Computed properties of MnPt5Fe2 (I4/mmm)

MnPt5Fe2 was modelled from Ni3Fe (Pm-3m) by replacing 83.3% of the Ni by Pt in an ordered pattern, then replacing Ni by Mn.

Method
r2SCAN: meta-GGA DFT, gave the structure
HSEsol: hybrid DFT, relaxed for itself
PBEsol: plane-wave DFT, relaxed for itself
PET-OMat-S: machine-learned potential, relaxed for itself

Computing times, on virtual CPUs of a shared AMD EPYC server
Method | k-points | One run
r2SCAN | 10×10×10 | 2.2 min on 2 CPUs
PBEsol | 10×10×10 | 2.3 min on 1 CPU
HSEsol | 8×8×8 | 91 s on 16 CPUs
PET-OMat-S | n/a | under 1 s on 1 CPU
PBEsol+DMFT (w2dynamics) | 10×10×10 | not given
One run is the wall time to compute the 8-atom cell from scratch, at fixed geometry with those k-points, plus any analysis of its bands, orbitals and charges, which differs between methods. DMFT's k-points and times are for primitive cells, which can have fewer atoms, and one run covers its bands and all the iterations of its loop.

r2SCAN tends to overstate a metal's moments. The formation energy's elemental references include antiferromagnetic fcc Mn. HSEsol tends to make a metal's bands too wide and its moments too large, so a GGA is often nearer to measurement. HSEsol is HSE06's screened hybrid on PBEsol in place of PBE. The density of states is a broadened average over interpolated bands, and can be 20% or more from the value at the Fermi level itself. Bulk MnPt5Fe2 was computed with parallel spins. At its relaxed geometry under PBEsol, the lower of two antiparallel starts ends about 120 meV per magnetic atom lower, so the moment, gap and stability given are not the ground state's.

Properties
Property | r2SCAN | HSEsol | PBEsol | PET-OMat-S
Formation energy (eV/atom) | −0.371 | n/a | −0.183 | −0.253
Spin moment per atom (μB) | 1.58 | 1.60 | 1.43 | n/a
Volume per atom (Å³) | 14.58 | 14.44 | 14.08 | 14.64
Bulk modulus (GPa) | n/a | n/a | 230 | 205
Density of states at E_F (states/eV per atom) | 0.57 | 0.36 | 0.88 | n/a
Shear modulus (GPa) | n/a | n/a | 98 | 80
Debye temperature from elasticity (K) | n/a | n/a | 333 | 303
Highest phonon at Γ (cm⁻¹) | 234 | n/a | 244 | 223

It has no band gap in r2SCAN, and the states at the Fermi level are mainly Fe d and Pt d. It has none in HSEsol either. Dynamical mean-field theory (PBEsol+DMFT in w2dynamics; U = 6.6 eV and J = 0.82 eV on Fe d; U = 6 eV and J = 0.76 eV on Mn d) describes the paramagnet at 600 K. Such results depend on U and J. The paramagnet is a bad metal, in which d electrons of Fe and Mn scatter too strongly to form quasiparticles, so it has no mass enhancement. It has unscreened d moments of up to 4.0 μB.

Stability
At 0 K, r2SCAN finds no imaginary vibration at the zone centre.

Structure
The crystal is tetragonal, I4/mmm (No. 139), with a = 5.531 Å, c = 7.629 Å. Its sites are Fe 4c (0, 1/2, 0); Pt 8f (1/4, 1/4, 1/4), 2a (0, 0, 0); Mn 2b (0, 0, 1/2).